Relaxed structures: Ba2CN2BrI

One point defect at a time was put into Ba2CN2BrI: Br vacancy; I vacancy; Ba vacancy (site 2 of 2). The perfect cell has 28 atoms. Its lattice was held, and the atoms relaxed.

A neutral Br vacancy in Ba2CN2BrI (Cm), 28-atom cell, spin-polarized, relaxed in PBEsol:
27
Lattice="0 9.3028 0 -0.7999 -4.6514 8.0301 10.3849 0 0.0003" pbc="T T T"
Ba 0.017 4.651 0.099
Ba 10.34 0 0.241
N 4.41 0 1.249
N 4.433 4.651 1.229
N 9.58 2.36 1.338
N 9.58 6.942 1.338
C 3.229 0 1.627
C 8.375 2.338 1.624
C 3.246 4.651 1.588
C 8.375 6.965 1.624
N 7.168 2.306 1.903
N 2.06 4.651 1.946
N 7.168 6.997 1.903
N 2.051 0 2.008
Ba 6.41 4.651 3.191
Ba 6.344 0 3.252
Ba 1.207 2.358 3.298
Ba 1.207 6.945 3.298
Br 9.505 0 4.136
Br 4.318 -2.355 4.337
Br 4.318 2.355 4.337
I 6.592 4.651 6.644
I 1.224 -2.407 6.738
I 6.541 0 6.722
I 1.224 2.407 6.738
Ba 4.402 -2.343 7.968
Ba 4.402 2.343 7.968

A neutral I vacancy in Ba2CN2BrI (Cm), 28-atom cell, spin-polarized, relaxed in PBEsol:
27
Lattice="0 9.3028 0 -0.7999 -4.6514 8.0301 10.3849 0 0.0003" pbc="T T T"
Ba 10.177 0 0.004
N 4.437 4.651 1.235
N 4.371 0 1.27
N 9.583 2.369 1.292
N 9.583 6.934 1.292
C 3.169 0 1.587
C 8.386 2.358 1.618
C 3.247 4.651 1.584
C 8.386 6.945 1.618
N 1.972 0 1.906
N 7.19 2.347 1.942
N 2.055 4.651 1.931
N 7.19 6.956 1.942
Ba 6.368 0 3.235
Ba 1.2 2.328 3.249
Ba 1.2 6.974 3.249
Ba 6.361 4.651 3.276
Br 9.521 0 4.252
Br 4.35 -2.358 4.418
Br 4.35 2.358 4.418
Br 9.427 4.651 4.398
I 6.568 0 6.718
I 1.301 -2.433 6.766
I 1.301 2.433 6.766
Ba 4.482 -2.381 7.967
Ba -0.716 0 8.016
Ba 4.482 2.381 7.967
